Computed properties of AuTlAsCl (P3m1)

AuTlAsCl was derived from AuInAsI (P3m1; itself made from CdSe by substitution) by replacing I by Cl, then replacing In by Tl.

Method
rev-vdW-DF2: plane-wave DFT (Quantum ESPRESSO), gave the structure

Computing times, on virtual CPUs of a shared server
Method | k-points | One run
rev-vdW-DF2 (Quantum ESPRESSO) | 10×10×5 | 2.1 min on 8 CPUs
r2SCAN (GPAW) | 10×10×5 | not given
One run is the wall time to compute the 4-atom cell from scratch, at fixed geometry with those k-points, plus any analysis of its bands, orbitals and charges, which differs between methods.

A machine-learned potential finds that this structure, once disturbed, distorts and gains at least 134 meV per atom. The density of states is a broadened average over interpolated bands, and can be 20% or more from the value at the Fermi level itself. The Fermi velocity is from interpolated bands, which at times puts it 10 to 20% too low.

Structure
The crystal is trigonal (P3m1). Its primitive cell in POSCAR format:
AuTlAsCl
1.0
4.2946 0 0
-2.1473 3.7192 0
0 0 7.8406
As Tl Cl Au
1 1 1 1
Direct
0 0 0.9278
0 0 0.5429
0.6667 0.3333 0.3544
0.6667 0.3333 0.9266

Properties
Property | rev-vdW-DF2
Formation energy (eV/atom) | −0.144
Volume per atom (Å³) | 31.31
Density of states at E_F (states/eV per atom) | 0.56
Mean Fermi velocity (10⁵ m/s) | 3.1

It has no band gap in rev-vdW-DF2. Local-orbital LDA in the program SIESTA disagrees on the volume per atom, giving 28.47 Å³.